Relaxed structures: Zr2Cu2GeSiSb2

One point defect at a time was put into Zr2Cu2GeSiSb2: Si vacancy; Cu-on-Zr antisite. The perfect cell has 32 atoms. Its lattice was held, and the atoms relaxed.

A neutral Si vacancy in Zr2Cu2GeSiSb2 (P-4m2), 32-atom cell, relaxed in r2SCAN:
{"group": "I-4m2", "cell": {"a": 7.669, "c": 20.182}, "sites": [["Cu", "2a", 0, 0, 0], ["Cu", "2b", 0, 0, 0.5], ["Cu", "4f", 0, 0.5, 0.5008], ["Cu", "8g", 0.2459, 0.2459, 0], ["Ge", "8h", 0.2481, 0.2519, 0.25], ["Sb", "8i", 0, 0.2502, 0.4109], ["Sb", "8i", 0, 0.255, 0.9071], ["Si", "2c", 0, 0.5, 0.25], ["Si", "4e", 0, 0, 0.2481], ["Zr", "8i", 0, 0.2399, 0.6462], ["Zr", "8i", 0, 0.2516, 0.1433]]}

A neutral Si vacancy in Zr2Cu2GeSiSb2 (P-4m2), 32-atom cell, relaxed in PBEsol:
{"group": "I-4m2", "cell": {"a": 7.66, "c": 19.543}, "sites": [["Cu", "2c", 0, 0.5, 0.25], ["Cu", "2d", 0, 0.5, 0.75], ["Cu", "4e", 0, 0, 0.2493], ["Cu", "8h", 0.2461, 0.2539, 0.25], ["Ge", "8g", 0.2492, 0.2492, 0.5], ["Sb", "8i", 0, 0.2453, 0.1554], ["Sb", "8i", 0, 0.2497, 0.6594], ["Si", "2b", 0, 0, 0.5], ["Si", "4f", 0, 0.5, 0.0017], ["Zr", "8i", 0, 0.2484, 0.3908], ["Zr", "8i", 0, 0.2586, 0.8936]]}

A neutral Cu-on-Zr antisite in Zr2Cu2GeSiSb2 (P-4m2), 32-atom cell, relaxed in r2SCAN:
32
Lattice="0 7.6694 0 -7.6694 0 0 3.8347 3.8347 10.0912" pbc="T T T"
Cu -3.835 3.86 0.023
Cu -5.727 5.752 0.024
Cu -1.943 5.752 0.024
Cu -3.835 7.645 0.023
Sb -5.816 3.772 1.797
Sb -1.854 3.772 1.797
Sb -5.816 7.732 1.797
Sb -1.854 7.732 1.797
Zr -3.835 5.752 2.782
Zr -3.835 1.917 2.851
Zr 0 5.752 2.858
Cu 0 1.917 3.692
Si -3.835 3.848 4.988
Ge -5.744 5.752 4.988
Ge -1.925 5.752 4.988
Si -3.835 7.656 4.988
Si 0 3.908 5.055
Si 0 7.596 5.055
Ge -5.647 9.587 5.063
Ge -2.022 9.587 5.063
Zr -1.92 3.838 7.14
Zr 1.92 3.838 7.14
Zr -1.92 7.666 7.14
Zr 1.92 7.666 7.14
Sb -3.835 5.752 8.256
Sb 0 5.752 8.269
Sb -3.835 9.587 8.271
Sb 0 9.587 8.27
Cu -3.835 3.817 10.046
Cu -1.899 5.752 10.045
Cu 1.899 5.752 10.045
Cu -3.835 7.687 10.046

A neutral Cu-on-Zr antisite in Zr2Cu2GeSiSb2 (P-4m2), 32-atom cell, relaxed in PBEsol:
32
Lattice="0 7.6605 0 -7.6605 0 0 3.8302 3.8302 9.7713" pbc="T T T"
Cu -3.83 3.845 0.039
Cu -5.729 5.745 0.041
Cu -1.931 5.745 0.041
Cu -3.83 7.646 0.039
Sb -5.83 3.746 1.789
Sb -1.831 3.746 1.789
Sb -5.83 7.745 1.789
Sb -1.831 7.745 1.789
Zr -3.83 5.745 2.634
Zr -3.83 1.915 2.709
Zr 0 5.745 2.716
Cu 0 1.915 3.517
Si -3.83 3.847 4.824
Ge -5.735 5.745 4.825
Ge -1.925 5.745 4.825
Si -3.83 7.643 4.824
Si 0 3.896 4.89
Si 0 7.594 4.89
Ge -5.648 9.576 4.898
Ge -2.013 9.576 4.898
Zr -1.918 3.833 6.955
Zr 1.918 3.833 6.955
Zr -1.918 7.657 6.955
Zr 1.918 7.657 6.955
Sb -3.83 5.745 7.959
Sb 0 5.745 7.969
Sb -3.83 9.576 7.974
Sb 0 9.576 7.993
Cu -3.83 3.811 9.715
Cu -1.894 5.745 9.714
Cu 1.894 5.745 9.714
Cu -3.83 7.68 9.715
